Relaxed structures: MoN

The amount of O in MoN was varied, by putting it in place of one N atom in cells of 32 and 8 atoms. In each cell the atoms and the lattice relaxed.

O substituting for N in MoN (P63/mmc), 25% O, relaxed in MS2 (VASP):
8
Lattice="2.8215 0 0 -1.4108 2.4435 0 0 0 11.7359" pbc="T T T"
N 0 1.629 1.427
Mo 0 0 2.796
O 0 1.629 4.443
Mo 0 0 6.001
N 1.411 0.814 7.422
Mo 0 0 8.829
N 1.411 0.814 10.21
Mo 0 0 11.684
